Relaxed structures: TaNbC2

In TaNbC2 at 5 GPa, every Ta atom was replaced by V, Zr or Mo. Each began in the structure of TaNbC2, and the atoms and the lattice relaxed at 5 GPa within its symmetry.

TaNbC2 (P-6m2), at 5 GPa, relaxed in mBEEF (VASP):
{"group": "P-6m2", "cell": {"a": 3.068, "c": 5.291}, "sites": [["C", "2g", 0, 0, 0.2488], ["Nb", "1f", "2/3", "1/3", 0.5], ["Ta", "1c", "1/3", "2/3", 0]]}

VNbC2 (P-6m2), at 5 GPa, relaxed in r2SCAN (VASP):
{"group": "P-6m2", "cell": {"a": 3.02, "c": 5.027}, "sites": [["C", "2g", 0, 0, 0.2291], ["Nb", "1f", "2/3", "1/3", 0.5], ["V", "1c", "1/3", "2/3", 0]]}

VNbC2 (P-6m2), at 5 GPa, relaxed in PBEsol (VASP):
{"group": "P-6m2", "cell": {"a": 3.012, "c": 4.944}, "sites": [["C", "2g", 0, 0, 0.2273], ["Nb", "1f", "2/3", "1/3", 0.5], ["V", "1c", "1/3", "2/3", 0]]}

VNbC2 (P-6m2), at 5 GPa, relaxed in mBEEF (VASP):
{"group": "P-6m2", "cell": {"a": 3.015, "c": 4.973}, "sites": [["C", "2g", 0, 0, 0.2294], ["Nb", "1f", "2/3", "1/3", 0.5], ["V", "1c", "1/3", "2/3", 0]]}

ZrNbC2 (P-6m2), at 5 GPa, relaxed in r2SCAN (VASP):
{"group": "P-6m2", "cell": {"a": 3.202, "c": 5.33}, "sites": [["C", "2g", 0, 0, 0.2633], ["Nb", "1f", "2/3", "1/3", 0.5], ["Zr", "1c", "1/3", "2/3", 0]]}

ZrNbC2 (P-6m2), at 5 GPa, relaxed in PBEsol (VASP):
{"group": "P-6m2", "cell": {"a": 3.189, "c": 5.254}, "sites": [["C", "2g", 0, 0, 0.2642], ["Nb", "1f", "2/3", "1/3", 0.5], ["Zr", "1c", "1/3", "2/3", 0]]}

ZrNbC2 (P-6m2), at 5 GPa, relaxed in mBEEF (VASP):
{"group": "P-6m2", "cell": {"a": 3.194, "c": 5.276}, "sites": [["C", "2g", 0, 0, 0.264], ["Nb", "1f", "2/3", "1/3", 0.5], ["Zr", "1c", "1/3", "2/3", 0]]}

MoNbC2 (P-6m2), at 5 GPa, relaxed in r2SCAN (VASP):
{"group": "P-6m2", "cell": {"a": 3.0, "c": 5.402}, "sites": [["C", "2g", 0, 0, 0.2406], ["Mo", "1c", "1/3", "2/3", 0], ["Nb", "1f", "2/3", "1/3", 0.5]]}

MoNbC2 (P-6m2), at 5 GPa, relaxed in PBEsol (VASP):
{"group": "P-6m2", "cell": {"a": 2.981, "c": 5.358}, "sites": [["C", "2g", 0, 0, 0.2405], ["Mo", "1c", "1/3", "2/3", 0], ["Nb", "1f", "2/3", "1/3", 0.5]]}

MoNbC2 (P-6m2), at 5 GPa, relaxed in mBEEF (VASP):
{"group": "P-6m2", "cell": {"a": 2.983, "c": 5.369}, "sites": [["C", "2g", 0, 0, 0.2407], ["Mo", "1c", "1/3", "2/3", 0], ["Nb", "1f", "2/3", "1/3", 0.5]]}
